Relaxed structures: Sn5S3Se7

Shear strain was applied to Sn5S3Se7 between [010] and [100]. The strain is the decrease of the right angle between them, in hundredths of a radian. Indices refer to the conventional cell of the ordered crystal (Cm). On the hexagonal axes of the simpler crystal in which S and Se aren't told apart, [010] is of the type <11-20>. Only the atoms relaxed in the strained cells.

Sn5S3Se7 (Cm), +2.25% shear strain between [010] and [100], relaxed in PBE+D3(BJ) (VASP):
15
Lattice="3.7934 0.0427 0 0.0281 2.4933 8.4969 -2.0262 -11.535 0.0001" pbc="T T T"
S -0.018 -2.593 0.088
S -0.082 -6.125 1.581
Sn -0.098 -8.706 1.682
Se 1.907 0.098 1.911
Se 1.85 -3.232 3.117
Sn 1.829 -5.917 3.389
Se 1.81 -8.609 3.631
Se -0.013 -0.4 4.845
Sn -0.035 -3.106 5.086
Se -0.056 -5.797 5.348
Se -0.111 -9.067 6.558
Sn 1.896 -0.261 6.806
Se 1.873 -2.95 7.045
S 1.814 -6.348 8.403
Sn 1.795 -8.981 8.486

Sn5S3Se7 (Cm), +4.5% shear strain between [010] and [100], relaxed in PBE+D3(BJ) (VASP):
15
Lattice="3.7934 0.0854 0 0.0561 2.4933 8.4969 -2.1557 -11.5563 0.0001" pbc="T T T"
S -0.035 -2.593 0.087
S -0.164 -6.126 1.582
Sn -0.196 -8.706 1.683
Se 1.916 0.118 1.911
Se 1.803 -3.21 3.117
Sn 1.761 -5.896 3.39
Se 1.723 -8.589 3.632
Se -0.025 -0.399 4.844
Sn -0.069 -3.106 5.086
Se -0.112 -5.797 5.348
Se -0.222 -9.065 6.558
Sn 1.895 -0.239 6.805
Se 1.85 -2.928 7.044
S 1.731 -6.326 8.403
Sn 1.694 -8.959 8.486

Sn5S3Se7 (Cm), +6.75% shear strain between [010] and [100], relaxed in PBE+D3(BJ) (VASP):
15
Lattice="3.7934 0.128 0 0.0842 2.4933 8.4969 -2.2853 -11.5777 0.0001" pbc="T T T"
S -0.052 -2.593 0.086
S -0.247 -6.127 1.583
Sn -0.294 -8.708 1.684
Se 1.926 0.137 1.911
Se 1.756 -3.189 3.116
Sn 1.693 -5.875 3.39
Se 1.636 -8.569 3.633
Se -0.038 -0.397 4.843
Sn -0.104 -3.105 5.085
Se -0.169 -5.797 5.349
Se -0.332 -9.063 6.558
Sn 1.895 -0.216 6.804
Se 1.827 -2.907 7.043
S 1.649 -6.305 8.404
Sn 1.593 -8.938 8.486
